Relaxed structures: Ti4RuNi3

In Ti4RuNi3, one Ru atom in 4 was replaced by Co or Mo. All runs used one cell of 32 atoms, in which the atoms and the lattice relaxed.

Ti4RuNi3 (P4/mmm), relaxed in HISS:
{"group": "P4/mmm", "cell": {"a": 4.271, "c": 5.903}, "sites": [["Ni", "1a", 0, 0, 0], ["Ni", "1b", 0, 0, 0.5], ["Ni", "1c", 0.5, 0.5, 0], ["Ru", "1d", 0.5, 0.5, 0.5], ["Ti", "4i", 0, 0.5, 0.2462]]}

Co substituting for Ru in Ti4RuNi3 (P4/mmm), 1 in 4, relaxed in r2SCAN:
{"group": "I4/mmm", "cell": {"a": 8.516, "c": 11.941}, "sites": [["Co", "2a", 0, 0, 0], ["Ni", "4d", 0, 0.5, 0.25], ["Ni", "4e", 0, 0, 0.2558], ["Ni", "8f", 0.25, 0.25, 0.25], ["Ni", "8h", 0.2419, 0.2419, 0.5], ["Ru", "2b", 0, 0, 0.5], ["Ru", "4c", 0, 0.5, 0], ["Ti", "16n", 0, 0.2442, 0.1234], ["Ti", "16n", 0, 0.2521, 0.3719]]}

Co substituting for Ru in Ti4RuNi3 (P4/mmm), 1 in 4, relaxed in PBEsol:
{"group": "I4/mmm", "cell": {"a": 8.468, "c": 11.859}, "sites": [["Co", "2a", 0, 0, 0], ["Ni", "4d", 0, 0.5, 0.25], ["Ni", "4e", 0, 0, 0.2561], ["Ni", "8f", 0.25, 0.25, 0.25], ["Ni", "8h", 0.2414, 0.2414, 0.5], ["Ru", "2b", 0, 0, 0.5], ["Ru", "4c", 0, 0.5, 0], ["Ti", "16n", 0, 0.2439, 0.1229], ["Ti", "16n", 0, 0.2524, 0.3718]]}

Co substituting for Ru in Ti4RuNi3 (P4/mmm), 1 in 4, relaxed in HSE06:
{"group": "I4/mmm", "cell": {"a": 8.666, "c": 11.515}, "sites": [["Co", "2a", 0, 0, 0], ["Ni", "4d", 0, 0.5, 0.25], ["Ni", "4e", 0, 0, 0.2504], ["Ni", "8f", 0.25, 0.25, 0.25], ["Ni", "8h", 0.226, 0.226, 0.5], ["Ru", "2b", 0, 0, 0.5], ["Ru", "4c", 0, 0.5, 0], ["Ti", "16n", 0, 0.2433, 0.118], ["Ti", "16n", 0, 0.2516, 0.3701]]}

Co substituting for Ru in Ti4RuNi3 (P4/mmm), 1 in 4, relaxed in HISS:
{"group": "I4/mmm", "cell": {"a": 8.648, "c": 11.461}, "sites": [["Co", "2a", 0, 0, 0], ["Ni", "4d", 0, 0.5, 0.25], ["Ni", "4e", 0, 0, 0.2493], ["Ni", "8f", 0.25, 0.25, 0.25], ["Ni", "8h", 0.2246, 0.2246, 0.5], ["Ru", "2b", 0, 0, 0.5], ["Ru", "4c", 0, 0.5, 0], ["Ti", "16n", 0, 0.2435, 0.1184], ["Ti", "16n", 0, 0.2514, 0.3705]]}

Mo substituting for Ru in Ti4RuNi3 (P4/mmm), 1 in 4, relaxed in r2SCAN:
{"group": "I4/mmm", "cell": {"a": 8.551, "c": 11.99}, "sites": [["Mo", "2a", 0, 0, 0], ["Ni", "4d", 0, 0.5, 0.25], ["Ni", "4e", 0, 0, 0.2523], ["Ni", "8f", 0.25, 0.25, 0.25], ["Ni", "8h", 0.2479, 0.2479, 0.5], ["Ru", "2b", 0, 0, 0.5], ["Ru", "4c", 0, 0.5, 0], ["Ti", "16n", 0, 0.2503, 0.1266], ["Ti", "16n", 0, 0.2505, 0.3731]]}

Mo substituting for Ru in Ti4RuNi3 (P4/mmm), 1 in 4, relaxed in PBEsol:
{"group": "I4/mmm", "cell": {"a": 8.492, "c": 11.93}, "sites": [["Mo", "2a", 0, 0, 0], ["Ni", "4d", 0, 0.5, 0.25], ["Ni", "4e", 0, 0, 0.2518], ["Ni", "8f", 0.25, 0.25, 0.25], ["Ni", "8h", 0.2481, 0.2481, 0.5], ["Ru", "2b", 0, 0, 0.5], ["Ru", "4c", 0, 0.5, 0], ["Ti", "16n", 0, 0.2503, 0.1264], ["Ti", "16n", 0, 0.2506, 0.3732]]}

Mo substituting for Ru in Ti4RuNi3 (P4/mmm), 1 in 4, relaxed in HSE06:
{"group": "I4/mmm", "cell": {"a": 8.57, "c": 11.894}, "sites": [["Mo", "2a", 0, 0, 0], ["Ni", "4d", 0, 0.5, 0.25], ["Ni", "4e", 0, 0, 0.256], ["Ni", "8f", 0.25, 0.25, 0.25], ["Ni", "8h", 0.2411, 0.2411, 0.5], ["Ru", "2b", 0, 0, 0.5], ["Ru", "4c", 0, 0.5, 0], ["Ti", "16n", 0, 0.25, 0.1264], ["Ti", "16n", 0, 0.251, 0.3728]]}

Mo substituting for Ru in Ti4RuNi3 (P4/mmm), 1 in 4, relaxed in HISS:
{"group": "I4/mmm", "cell": {"a": 8.546, "c": 11.861}, "sites": [["Mo", "2a", 0, 0, 0], ["Ni", "4d", 0, 0.5, 0.25], ["Ni", "4e", 0, 0, 0.2571], ["Ni", "8f", 0.25, 0.25, 0.25], ["Ni", "8h", 0.2403, 0.2403, 0.5], ["Ru", "2b", 0, 0, 0.5], ["Ru", "4c", 0, 0.5, 0], ["Ti", "16n", 0, 0.2502, 0.1269], ["Ti", "16n", 0, 0.2509, 0.3726]]}
